Relaxed structures: ThAl

A uniaxial stress strained ThAl along [100]. Positive strain is tensile. The atoms and the rest of the lattice relaxed, so that the only stress is the imposed one.

ThAl (Cmcm), relaxed in r2SCAN (our DFT code):
{"group": "Cmcm", "cell": {"a": 4.489, "b": 11.455, "c": 4.183}, "sites": [["Al", "4c", 0, 0.4295, 0.75], ["Th", "4c", 0, 0.1438, 0.75]]}

ThAl (Cmcm), relaxed in PBEsol (our DFT code):
{"group": "Cmcm", "cell": {"a": 4.403, "b": 11.33, "c": 4.146}, "sites": [["Al", "4c", 0, 0.4293, 0.75], ["Th", "4c", 0, 0.1456, 0.75]]}

ThAl (Cmcm), relaxed in AM05 (VASP):
{"group": "Cmcm", "cell": {"a": 4.401, "b": 11.345, "c": 4.15}, "sites": [["Al", "4c", 0, 0.4294, 0.75], ["Th", "4c", 0, 0.1453, 0.75]]}

ThAl (Cmcm), relaxed in r2SCAN+rVV10 (VASP):
{"group": "Cmcm", "cell": {"a": 4.474, "b": 11.423, "c": 4.172}, "sites": [["Al", "4c", 0, 0.4295, 0.75], ["Th", "4c", 0, 0.1441, 0.75]]}

ThAl (Cmcm), +1.2% uniaxial strain along [100], relaxed in r2SCAN (our DFT code):
{"group": "Cmcm", "cell": {"a": 4.542, "b": 11.426, "c": 4.165}, "sites": [["Al", "4c", 0, 0.4289, 0.75], ["Th", "4c", 0, 0.1429, 0.75]]}

ThAl (Cmcm), +1.2% uniaxial strain along [100], relaxed in PBEsol (our DFT code):
{"group": "Cmcm", "cell": {"a": 4.456, "b": 11.299, "c": 4.125}, "sites": [["Al", "4c", 0, 0.4286, 0.75], ["Th", "4c", 0, 0.1445, 0.75]]}

ThAl (Cmcm), +1.2% uniaxial strain along [100], relaxed in AM05 (VASP):
{"group": "Cmcm", "cell": {"a": 4.453, "b": 11.314, "c": 4.129}, "sites": [["Al", "4c", 0, 0.4287, 0.75], ["Th", "4c", 0, 0.1443, 0.75]]}

ThAl (Cmcm), +2.4% uniaxial strain along [100], relaxed in r2SCAN (our DFT code):
{"group": "Cmcm", "cell": {"a": 4.596, "b": 11.396, "c": 4.148}, "sites": [["Al", "4c", 0, 0.4283, 0.75], ["Th", "4c", 0, 0.1421, 0.75]]}

ThAl (Cmcm), +2.4% uniaxial strain along [100], relaxed in PBEsol (our DFT code):
{"group": "Cmcm", "cell": {"a": 4.508, "b": 11.272, "c": 4.104}, "sites": [["Al", "4c", 0, 0.4279, 0.75], ["Th", "4c", 0, 0.1436, 0.75]]}

ThAl (Cmcm), +2.4% uniaxial strain along [100], relaxed in AM05 (VASP):
{"group": "Cmcm", "cell": {"a": 4.506, "b": 11.284, "c": 4.109}, "sites": [["Al", "4c", 0, 0.428, 0.75], ["Th", "4c", 0, 0.1433, 0.75]]}

ThAl (Cmcm), +3.6% uniaxial strain along [100], relaxed in r2SCAN (our DFT code):
{"group": "Cmcm", "cell": {"a": 4.65, "b": 11.368, "c": 4.13}, "sites": [["Al", "4c", 0, 0.4278, 0.75], ["Th", "4c", 0, 0.1413, 0.75]]}

ThAl (Cmcm), +3.6% uniaxial strain along [100], relaxed in PBEsol (our DFT code):
{"group": "Cmcm", "cell": {"a": 4.561, "b": 11.246, "c": 4.083}, "sites": [["Al", "4c", 0, 0.4272, 0.75], ["Th", "4c", 0, 0.1426, 0.75]]}

ThAl (Cmcm), +3.6% uniaxial strain along [100], relaxed in AM05 (VASP):
{"group": "Cmcm", "cell": {"a": 4.559, "b": 11.258, "c": 4.088}, "sites": [["Al", "4c", 0, 0.4274, 0.75], ["Th", "4c", 0, 0.1425, 0.75]]}

ThAl (Cmcm), +3.6% uniaxial strain along [100], relaxed in r2SCAN+rVV10 (VASP):
{"group": "Cmcm", "cell": {"a": 4.637, "b": 11.338, "c": 4.116}, "sites": [["Al", "4c", 0, 0.4277, 0.75], ["Th", "4c", 0, 0.1416, 0.75]]}

ThAl (Cmcm), +3.6% uniaxial strain along [100], other dimensions held, relaxed in r2SCAN (our DFT code):
{"group": "Cmcm", "cell": {"a": 4.65, "b": 11.453, "c": 4.184}, "sites": [["Al", "4c", 0, 0.4281, 0.75], ["Th", "4c", 0, 0.1411, 0.75]]}

ThAl (Cmcm), +3.6% uniaxial strain along [100], other dimensions held, relaxed in PBEsol (our DFT code):
{"group": "Cmcm", "cell": {"a": 4.561, "b": 11.33, "c": 4.146}, "sites": [["Al", "4c", 0, 0.4277, 0.75], ["Th", "4c", 0, 0.1424, 0.75]]}

ThAl (Cmcm), +3.6% uniaxial strain along [100], other dimensions held, relaxed in AM05 (VASP):
{"group": "Cmcm", "cell": {"a": 4.559, "b": 11.344, "c": 4.151}, "sites": [["Al", "4c", 0, 0.4279, 0.75], ["Th", "4c", 0, 0.1423, 0.75]]}
